Relaxed structures: Rb

Hydrostatic pressure was applied to Rb. The atoms and the lattice relaxed at each pressure.

Rb (Im-3m), relaxed in r2SCAN (GPAW):
{"group": "Im-3m", "cell": {"a": 5.714}, "sites": [["Rb", "2a", 0, 0, 0]]}

Rb (Im-3m), at 2 GPa, relaxed in PBEsol (VASP):
{"group": "Im-3m", "cell": {"a": 4.946}, "sites": [["Rb", "2a", 0, 0, 0]]}

Rb (Im-3m), at 2 GPa, relaxed in r2SCAN (GPAW):
{"group": "Im-3m", "cell": {"a": 5.057}, "sites": [["Rb", "2a", 0, 0, 0]]}

Rb (Im-3m), at 4 GPa, relaxed in PBEsol (VASP):
{"group": "Im-3m", "cell": {"a": 4.658}, "sites": [["Rb", "2a", 0, 0, 0]]}

Rb (Im-3m), at 4 GPa, relaxed in r2SCAN (GPAW):
{"group": "Im-3m", "cell": {"a": 4.765}, "sites": [["Rb", "2a", 0, 0, 0]]}

Rb (Im-3m), at 6 GPa, relaxed in PBEsol (VASP):
{"group": "Im-3m", "cell": {"a": 4.469}, "sites": [["Rb", "2a", 0, 0, 0]]}

Rb (Im-3m), at 6 GPa, relaxed in LDA (Quantum ESPRESSO):
{"group": "Im-3m", "cell": {"a": 4.395}, "sites": [["Rb", "2a", 0, 0, 0]]}

Rb (Im-3m), at 6 GPa, relaxed in r2SCAN (GPAW):
{"group": "Im-3m", "cell": {"a": 4.562}, "sites": [["Rb", "2a", 0, 0, 0]]}

Rb (Im-3m), at 8 GPa, relaxed in PBEsol (VASP):
{"group": "Im-3m", "cell": {"a": 4.333}, "sites": [["Rb", "2a", 0, 0, 0]]}

Rb (Im-3m), at 8 GPa, relaxed in r2SCAN (GPAW):
{"group": "Im-3m", "cell": {"a": 4.413}, "sites": [["Rb", "2a", 0, 0, 0]]}
